Relaxed structures: BaNbNiAs2

In BaNbNiAs2, one As atom in 10 was replaced by P, Sb or Bi. All runs used one cell of 25 atoms, in which the atoms and the lattice relaxed.

BaNbNiAs2 (I-4m2), relaxed in PBEsol:
{"group": "I-4m2", "cell": {"a": 3.992, "c": 13.41}, "sites": [["As", "4e", 0, 0, 0.3613], ["Ba", "2a", 0, 0, 0], ["Nb", "2d", 0, 0.5, 0.75], ["Ni", "2c", 0, 0.5, 0.25]]}

BaNbNiAs2 (I-4m2), relaxed in HSE06:
{"group": "I-4m2", "cell": {"a": 4.028, "c": 13.597}, "sites": [["As", "4e", 0, 0, 0.3582], ["Ba", "2a", 0, 0, 0], ["Nb", "2d", 0, 0.5, 0.75], ["Ni", "2c", 0, 0.5, 0.25]]}

P substituting for As in BaNbNiAs2 (I-4m2), 1 in 10, relaxed in r2SCAN:
25
Lattice="8.0506 -4.0187 0 -4.0257 -8.0382 0 -2.0124 6.0284 -6.8279" pbc="T T T"
As -4.021 -4.016 -4.897
As -0.005 -4.016 -4.891
As 4.03 -4.021 -4.891
As -0.005 -0.003 -4.897
As 4.025 0 -4.923
Ni 2.004 -8.038 -3.441
Nb -0.016 -6.033 -3.415
Nb 4.055 -6.03 -3.392
Ni 2.013 -4.019 -3.424
Nb -0.03 -2.008 -3.392
Nb 4.041 -2.005 -3.415
Ni 2.021 0 -3.441
Nb 0 2.01 -3.418
Ni -2.013 -3.968 -3.313
Ni -2.013 -0.051 -3.313
P -2.013 -2.01 -2.011
As -2.023 -6.025 -1.915
As 2.008 -6.034 -1.939
As 2.017 -2.003 -1.939
As 6.048 -2.012 -1.915
Ba 0 -8.038 -0.003
Ba 4.046 -8.025 -0.014
Ba -0.015 -3.993 -0.033
Ba 4.04 -4.044 -0.033
Ba 8.029 -4.031 -0.014

P substituting for As in BaNbNiAs2 (I-4m2), 1 in 10, relaxed in PBEsol:
25
Lattice="7.9773 -3.9817 0 -3.9893 -7.9648 0 -1.994 5.9732 -6.6828" pbc="T T T"
As -3.979 -3.978 -4.828
As -0.006 -3.978 -4.825
As 3.994 -3.986 -4.825
As -0.01 -0.005 -4.828
As 3.989 0 -4.844
Ni 1.99 -7.96 -3.36
Ni 1.999 -0.005 -3.36
Nb -0.017 -5.973 -3.341
Nb 4.013 -5.973 -3.319
Ni 1.994 -3.982 -3.35
Ni -1.996 -3.938 -3.252
Nb -0.025 -1.991 -3.319
Nb 4.005 -1.991 -3.341
Ni -1.993 -0.045 -3.252
Nb 0 1.991 -3.347
As 1.987 -5.975 -1.861
P -1.995 -1.991 -1.939
As 2.002 -1.989 -1.861
As -2.006 -5.978 -1.84
As 5.994 -1.986 -1.84
Ba -0.001 -7.965 -0.004
Ba 4.013 -7.947 -0.015
Ba -0.018 -3.953 -0.032
Ba 4.007 -4.011 -0.032
Ba 7.953 -3.999 -0.015

P substituting for As in BaNbNiAs2 (I-4m2), 1 in 10, relaxed in HSE06:
25
Lattice="8.0338 -4.0201 0 -4.0182 -8.0428 0 -2.0078 6.0314 -6.7817" pbc="T T T"
As -4.012 -4.016 -4.856
As -0.005 -0.005 -4.856
As 4.017 0.001 -4.887
As -0.009 -4.021 -4.847
As 4.025 -4.021 -4.847
Ni 2.001 -8.038 -3.419
Nb -0.019 -6.039 -3.394
Nb 4.05 -6.032 -3.374
Ni 2.008 -4.021 -3.403
Nb -0.034 -2.009 -3.374
Nb 4.035 -2.003 -3.394
Ni 2.015 -0.004 -3.419
Nb 0 2.011 -3.4
Ni -2.01 -3.98 -3.276
Ni -2.008 -0.041 -3.276
P -2.009 -2.011 -2.002
As -2.021 -6.036 -1.905
As 2.005 -6.038 -1.936
As 2.011 -2.004 -1.936
As 6.038 -2.006 -1.905
Ba -0.001 -8.042 -0.008
Ba 4.04 -8.03 -0.015
Ba -0.015 -3.995 -0.035
Ba 4.031 -4.047 -0.035
Ba 8.01 -4.032 -0.015

Sb substituting for As in BaNbNiAs2 (I-4m2), 1 in 10, relaxed in r2SCAN:
25
Lattice="8.1097 -4.0512 0 -4.0519 -8.0966 0 -2.0289 6.0739 -6.8994" pbc="T T T"
Ba 1.982 -2.053 -6.883
Ba -6.035 -1.995 -6.883
Ba -2.027 -2.024 -6.877
Ba -2.005 1.982 -6.846
Ba 2.003 2.067 -6.846
As -4.075 -4.068 -4.952
As 0.009 -4.053 -4.963
As 4.048 -4.046 -4.963
As 0.022 0.02 -4.952
As 4.054 -0.001 -4.904
Ni -2.026 -4.09 -3.56
Ni -2.027 0.042 -3.56
Nb 0.026 -6.061 -3.454
Nb 3.935 -6.082 -3.5
Nb 0.121 -2.017 -3.5
Nb 4.031 -2.038 -3.454
Ni 2.02 -8.11 -3.418
Ni 2.028 -4.049 -3.421
Ni 2.037 0.011 -3.418
Nb -0.001 2.024 -3.437
As -2.007 -6.068 -1.983
As 6.064 -2.031 -1.983
As 2.001 -6.07 -1.916
Sb -2.027 -2.024 -1.904
As 2.055 -2.029 -1.916

Sb substituting for As in BaNbNiAs2 (I-4m2), 1 in 10, relaxed in PBEsol:
25
Lattice="8.0294 -4.0143 0 -4.0137 -8.0265 0 -2.0078 6.0204 -6.7495" pbc="T T T"
Ba -5.972 -1.972 -6.738
Ba -2.007 -2.007 -6.725
Ba 1.958 -2.041 -6.738
Ba -1.982 1.959 -6.696
Ba 1.982 2.055 -6.696
As -4.043 -4.035 -4.876
As 0.011 -4.019 -4.886
As 4.004 -4.009 -4.886
As 0.028 0.022 -4.876
As 4.015 0 -4.844
Ni -2.006 -4.049 -3.487
Ni -2.009 0.036 -3.487
Nb 0.032 -6.013 -3.382
Nb 3.899 -6.029 -3.426
Nb 0.116 -1.998 -3.426
Nb 3.984 -2.015 -3.382
Nb 0 2.007 -3.357
Ni 1.993 -8.051 -3.342
Ni 2.008 -4.014 -3.341
Ni 2.022 0.023 -3.342
As -1.982 -5.999 -1.905
As 5.997 -2.028 -1.905
As 1.987 -6.025 -1.837
Sb -2.007 -2.007 -1.827
As 2.028 -2.002 -1.837

Sb substituting for As in BaNbNiAs2 (I-4m2), 1 in 10, relaxed in HSE06:
25
Lattice="8.111 -4.0519 0 -4.0503 -8.0934 0 -2.0304 6.0726 -6.8458" pbc="T T T"
Ba -6.032 -1.996 -6.832
Ba -2.026 -2.023 -6.822
Ba 1.979 -2.049 -6.832
Ba -2.006 1.98 -6.793
Ba 2.004 2.068 -6.793
As -4.077 -4.07 -4.907
As 4.04 -4.05 -4.919
As 0.018 -4.048 -4.919
As 0.025 0.024 -4.907
As 4.054 -0.002 -4.848
Nb 3.939 -6.085 -3.472
Ni -2.022 -4.074 -3.546
Nb 0.12 -2.013 -3.472
Ni -2.03 0.028 -3.546
Ni 2.02 -8.112 -3.386
Nb 0.032 -6.055 -3.429
Ni 2.029 -4.049 -3.372
Nb 4.027 -2.042 -3.429
Ni 2.038 0.014 -3.386
Nb -0.001 2.024 -3.407
As -2.002 -6.056 -1.983
As 6.06 -2.042 -1.983
As 2.006 -6.065 -1.906
Sb -2.026 -2.023 -1.889
As 2.053 -2.033 -1.906

Bi substituting for As in BaNbNiAs2 (I-4m2), 1 in 10, relaxed in r2SCAN:
25
Lattice="8.1219 -4.0529 0 -4.0594 -8.1027 0 -2.0313 6.0778 -6.924" pbc="T T T"
Ba 1.958 -2.072 -6.889
Ba -6.018 -1.979 -6.889
Ba -2.03 -2.026 -6.902
Ba -1.99 1.956 -6.841
Ba 1.99 2.095 -6.841
As -4.092 -4.071 -4.972
As 0.008 -4.058 -4.986
As 4.053 -4.046 -4.986
As 0.032 0.02 -4.972
As 4.061 -0.001 -4.913
Ni -2.034 -4.13 -3.624
Ni -2.026 0.079 -3.624
Nb 0.028 -6.064 -3.465
Nb 3.931 -6.084 -3.524
Nb 0.131 -2.02 -3.524
Nb 4.034 -2.04 -3.465
Ni 2.025 -8.114 -3.423
Ni 2.031 -4.052 -3.448
Ni 2.037 0.01 -3.423
Nb 0 2.026 -3.448
As -2.008 -6.073 -1.998
As 6.07 -2.031 -1.998
As 2.007 -6.072 -1.929
As 2.055 -2.032 -1.929
Bi -2.03 -2.026 -1.847

Bi substituting for As in BaNbNiAs2 (I-4m2), 1 in 10, relaxed in PBEsol:
25
Lattice="8.04 -4.0148 0 -4.021 -8.0315 0 -2.0095 6.0231 -6.7772" pbc="T T T"
Ba -2.01 -2.008 -6.753
Ba 1.932 -2.062 -6.747
Ba -5.952 -1.954 -6.747
Ba -1.965 1.93 -6.696
Ba 1.965 2.086 -6.696
As -4.063 -4.038 -4.897
As 0.009 -4.026 -4.911
As 4.01 -4.005 -4.911
As 0.042 0.023 -4.897
As 4.02 0 -4.853
Nb 3.898 -6.029 -3.454
Ni -2.015 -4.082 -3.55
Nb 0.122 -2.002 -3.454
Ni -2.006 0.066 -3.55
Nb 0.034 -6.015 -3.395
Ni 2.01 -4.015 -3.371
Nb 3.985 -2.016 -3.395
Nb 0 2.008 -3.368
Ni 1.997 -8.055 -3.348
Ni 2.023 0.024 -3.348
As -1.983 -5.998 -1.921
As 1.996 -6.026 -1.854
As 2.024 -2.004 -1.854
As 6.003 -2.032 -1.921
Bi -2.01 -2.008 -1.766

Bi substituting for As in BaNbNiAs2 (I-4m2), 1 in 10, relaxed in HSE06:
25
Lattice="8.127 -4.0529 0 -4.0593 -8.0974 0 -2.0338 6.0751 -6.8703" pbc="T T T"
Ba 1.954 -2.068 -6.838
Ba -6.015 -1.979 -6.838
Ba -2.03 -2.024 -6.843
Ba -1.992 1.953 -6.788
Ba 1.99 2.097 -6.788
As -4.097 -4.074 -4.927
As 0.019 -4.052 -4.942
As 4.047 -4.049 -4.942
As 0.036 0.026 -4.927
As 4.063 -0.002 -4.856
Ni -2.03 -4.109 -3.611
Ni -2.031 0.062 -3.611
Nb 3.937 -6.086 -3.495
Nb 0.129 -2.014 -3.495
Ni 2.026 -8.115 -3.391
Nb 0.035 -6.057 -3.441
Ni 2.033 -4.05 -3.404
Nb 4.031 -2.043 -3.441
Ni 2.04 0.015 -3.391
Nb -0.001 2.025 -3.414
As -2.002 -6.057 -1.999
As 6.068 -2.044 -1.999
As 2.013 -6.065 -1.92
As 2.053 -2.036 -1.92
Bi -2.03 -2.024 -1.832
